Relaxed structures: PtPdSi

One point defect at a time was put into PtPdSi: Pt vacancy; Si interstitial. The perfect cell has 24 atoms. Its lattice was held, and the atoms relaxed.

PtPdSi (F-43m), relaxed in PBE (Quantum ESPRESSO):
{"group": "F-43m", "cell": {"a": 5.73}, "sites": [["Pd", "4c", 0.25, 0.25, 0.25], ["Pt", "4d", 0.25, 0.25, 0.75], ["Si", "4a", 0, 0, 0]]}

A neutral Pt vacancy in PtPdSi (F-43m), 24-atom cell, relaxed in PBE (Quantum ESPRESSO):
{"group": "F-43m", "cell": {"a": 11.46}, "sites": [["Pd", "4c", 0.25, 0.25, 0.25], ["Pd", "4d", 0.25, 0.25, 0.75], ["Pd", "24f", 0, 0, 0.2551], ["Pt", "4a", 0, 0, 0], ["Pt", "24g", 0.0008, 0.25, 0.25], ["Si", "16e", 0.124, 0.124, 0.124], ["Si", "16e", 0.1262, 0.1262, 0.6262]]}

A neutral Si interstitial in PtPdSi (F-43m), 24-atom cell, relaxed in PBE (Quantum ESPRESSO):
{"group": "F-43m", "cell": {"a": 11.46}, "sites": [["Pd", "16e", 0.1272, 0.1272, 0.8728], ["Pd", "16e", 0.1278, 0.1278, 0.3722], ["Pt", "16e", 0.1231, 0.1231, 0.6231], ["Pt", "16e", 0.1243, 0.1243, 0.1243], ["Si", "4b", 0, 0, 0.5], ["Si", "4c", 0.25, 0.25, 0.25], ["Si", "4d", 0.25, 0.25, 0.75], ["Si", "24f", 0, 0, 0.2436]]}
